Relaxed structures: Ti2C

The amount of B in Ti2C was varied, by putting it in place of one C atom in cells of 24 and 12 atoms. In each cell the atoms and the lattice relaxed.

Ti2C (Fd-3m), relaxed in RPBE (GPAW):
{"group": "Fd-3m", "origin": 2, "cell": {"a": 8.695}, "sites": [["C", "16d", 0, 0, 0.5], ["Ti", "32e", 0.0063, 0.0063, 0.7437]]}

B substituting for C in Ti2C (Fd-3m), 12.5% B, relaxed in r2SCAN (VASP):
{"group": "P2/m", "cell": {"a": 6.131, "b": 6.111, "c": 8.661, "beta": 90.28}, "sites": [["B", "1d", 0.5, 0, 0], ["C", "1a", 0, 0, 0], ["C", "1f", 0, 0.5, 0.5], ["C", "1h", 0.5, 0.5, 0.5], ["C", "4o", 0.2478, 0.2501, 0.2514], ["Ti", "2m", 0.0106, 0, 0.2432], ["Ti", "2m", 0.4852, 0, 0.2497], ["Ti", "2n", 0.0115, 0.5, 0.2576], ["Ti", "2n", 0.4853, 0.5, 0.2562], ["Ti", "4o", 0.2442, 0.2422, 0.0074], ["Ti", "4o", 0.2497, 0.263, 0.4941]]}

B substituting for C in Ti2C (Fd-3m), 12.5% B, relaxed in LDA (CP2K):
{"group": "P2/m", "cell": {"a": 6.02, "b": 5.999, "c": 8.496, "beta": 90.28}, "sites": [["B", "1d", 0.5, 0, 0], ["C", "1a", 0, 0, 0], ["C", "1f", 0, 0.5, 0.5], ["C", "1h", 0.5, 0.5, 0.5], ["C", "4o", 0.248, 0.2501, 0.2512], ["Ti", "2m", 0.0098, 0, 0.2438], ["Ti", "2m", 0.4866, 0, 0.2505], ["Ti", "2n", 0.0104, 0.5, 0.2567], ["Ti", "2n", 0.4864, 0.5, 0.2554], ["Ti", "4o", 0.2442, 0.2435, 0.0065], ["Ti", "4o", 0.2497, 0.2618, 0.4947]]}

B substituting for C in Ti2C (Fd-3m), 25% B, relaxed in r2SCAN (VASP):
{"group": "R-3m", "cell": {"a": 6.123, "c": 15.161}, "sites": [["B", "3b", 0, 0, 0.5], ["C", "9e", 0, 0.5, 0], ["Ti", "6c", 0, 0, 0.2567], ["Ti", "18h", 0.0116, 0.5058, 0.2542]]}

B substituting for C in Ti2C (Fd-3m), 25% B, relaxed in RPBE (GPAW):
{"group": "R-3m", "cell": {"a": 6.172, "c": 15.277}, "sites": [["B", "3a", 0, 0, 0], ["C", "9d", 0, 0.5, 0.5], ["Ti", "6c", 0, 0, 0.2432], ["Ti", "18h", 0.0117, 0.5059, 0.7543]]}

B substituting for C in Ti2C (Fd-3m), 25% B, relaxed in LDA (CP2K):
{"group": "R-3m", "cell": {"a": 6.009, "c": 14.877}, "sites": [["B", "3b", 0, 0, 0.5], ["C", "9e", 0, 0.5, 0], ["Ti", "6c", 0, 0, 0.2561], ["Ti", "18h", 0.0095, 0.5048, 0.254]]}
